Relaxed structures: Cs2Cd2OSe2

In Cs2Cd2OSe2, a fraction x of the Cs atoms was replaced by K. Every composition used one cell of 7 atoms with 2 of these sites, and the atoms and the lattice relaxed.

Cs2Cd2OSe2 (C2/m), relaxed in LDA (VASP):
{"group": "C2/m", "cell": {"a": 13.144, "b": 4.273, "c": 7.964, "beta": 121.46}, "sites": [["Cd", "4i", 0.1788, 0, 0.0736], ["Cs", "4i", 0.0491, 0.5, 0.3001], ["O", "2a", 0, 0, 0], ["Se", "4i", 0.1921, 0, 0.742]]}

Cs2Cd2OSe2 (C2/m), relaxed in r2SCAN+D3(BJ) (our DFT code):
{"group": "C2/m", "cell": {"a": 13.355, "b": 4.349, "c": 8.175, "beta": 121.46}, "sites": [["Cd", "4i", 0.1767, 0, 0.0714], ["Cs", "4i", 0.0509, 0.5, 0.3041], ["O", "2a", 0, 0, 0], ["Se", "4i", 0.1945, 0, 0.7478]]}

Cs2Cd2OSe2 (C2/m), relaxed in OFR2 (VASP):
{"group": "C2/m", "cell": {"a": 13.336, "b": 4.334, "c": 8.133, "beta": 121.43}, "sites": [["Cd", "4i", 0.1778, 0, 0.0723], ["Cs", "4i", 0.0504, 0.5, 0.3017], ["O", "2a", 0, 0, 0], ["Se", "4i", 0.1934, 0, 0.7459]]}

CsKCd2OSe2 (Cm), relaxed in PBEsol (our DFT code):
{"group": "Cm", "cell": {"a": 13.135, "b": 4.262, "c": 7.89, "beta": 121.31}, "sites": [["Cd", "2a", 0.1793, 0, 0.073], ["Cd", "2a", 0.3216, 0.5, 0.9255], ["Cs", "2a", 0.0499, 0.5, 0.3029], ["K", "2a", 0.4506, 0, 0.7208], ["O", "2a", 0.4959, 0.5, 0.9744], ["Se", "2a", 0.1913, 0, 0.7362], ["Se", "2a", 0.3113, 0.5, 0.2673]]}

CsKCd2OSe2 (Cm), relaxed in r2SCAN (our DFT code):
{"group": "Cm", "cell": {"a": 13.271, "b": 4.31, "c": 7.965, "beta": 121.07}, "sites": [["Cd", "2a", 0.1777, 0, 0.0721], ["Cd", "2a", 0.3231, 0.5, 0.9253], ["Cs", "2a", 0.0493, 0.5, 0.3056], ["K", "2a", 0.4513, 0, 0.7195], ["O", "2a", 0.4958, 0.5, 0.9736], ["Se", "2a", 0.194, 0, 0.7396], ["Se", "2a", 0.3087, 0.5, 0.2642]]}

CsKCd2OSe2 (Cm), relaxed in LDA (VASP):
{"group": "Cm", "cell": {"a": 13.008, "b": 4.206, "c": 7.68, "beta": 121.31}, "sites": [["Cd", "2a", 0.1808, 0, 0.0767], ["Cd", "2a", 0.3208, 0.5, 0.924], ["Cs", "2a", 0.0481, 0.5, 0.3002], ["K", "2a", 0.4505, 0, 0.7183], ["O", "2a", 0.4959, 0.5, 0.9732], ["Se", "2a", 0.1901, 0, 0.7313], ["Se", "2a", 0.3138, 0.5, 0.2764]]}

CsKCd2OSe2 (Cm), relaxed in r2SCAN+D3(BJ) (our DFT code):
{"group": "Cm", "cell": {"a": 13.193, "b": 4.28, "c": 7.819, "beta": 121.06}, "sites": [["Cd", "2a", 0.1787, 0, 0.0755], ["Cd", "2a", 0.3228, 0.5, 0.9245], ["Cs", "2a", 0.0482, 0.5, 0.3045], ["K", "2a", 0.4505, 0, 0.7138], ["O", "2a", 0.4959, 0.5, 0.9731], ["Se", "2a", 0.193, 0, 0.7362], ["Se", "2a", 0.3109, 0.5, 0.2723]]}

K2Cd2OSe2 (C2/m), relaxed in PBEsol (our DFT code):
{"group": "C2/m", "cell": {"a": 12.987, "b": 4.182, "c": 7.493, "beta": 121.45}, "sites": [["Cd", "4i", 0.1815, 0, 0.08], ["K", "4i", 0.0492, 0.5, 0.2864], ["O", "2a", 0, 0, 0], ["Se", "4i", 0.183, 0, 0.7133]]}

K2Cd2OSe2 (C2/m), relaxed in r2SCAN (our DFT code):
{"group": "C2/m", "cell": {"a": 13.096, "b": 4.221, "c": 7.519, "beta": 121.21}, "sites": [["Cd", "4i", 0.1804, 0, 0.0808], ["K", "4i", 0.0483, 0.5, 0.2883], ["O", "2a", 0, 0, 0], ["Se", "4i", 0.1849, 0, 0.7146]]}

K2Cd2OSe2 (C2/m), relaxed in LDA (VASP):
{"group": "C2/m", "cell": {"a": 12.825, "b": 4.125, "c": 7.288, "beta": 121.34}, "sites": [["Cd", "4i", 0.1832, 0, 0.0833], ["K", "4i", 0.0474, 0.5, 0.2838], ["O", "2a", 0, 0, 0], ["Se", "4i", 0.1805, 0, 0.7051]]}
